Relaxed structures: TiVO4

In TiVO4, every V atom was replaced by Nb or Ta. Each began in the structure of TiVO4, and the atoms and the lattice relaxed within its symmetry.

TiTaO4 (Cmmm), held on the lattice of TiVO4, relaxed in PBEsol (VASP):
{"group": "Cmmm", "cell": {"a": 6.44, "b": 6.501, "c": 2.877}, "sites": [["O", "4h", 0.1986, 0.5, 0.5], ["O", "4i", 0, 0.2088, 0], ["Ta", "2d", 0, 0, 0.5], ["Ti", "2b", 0, 0.5, 0]]}
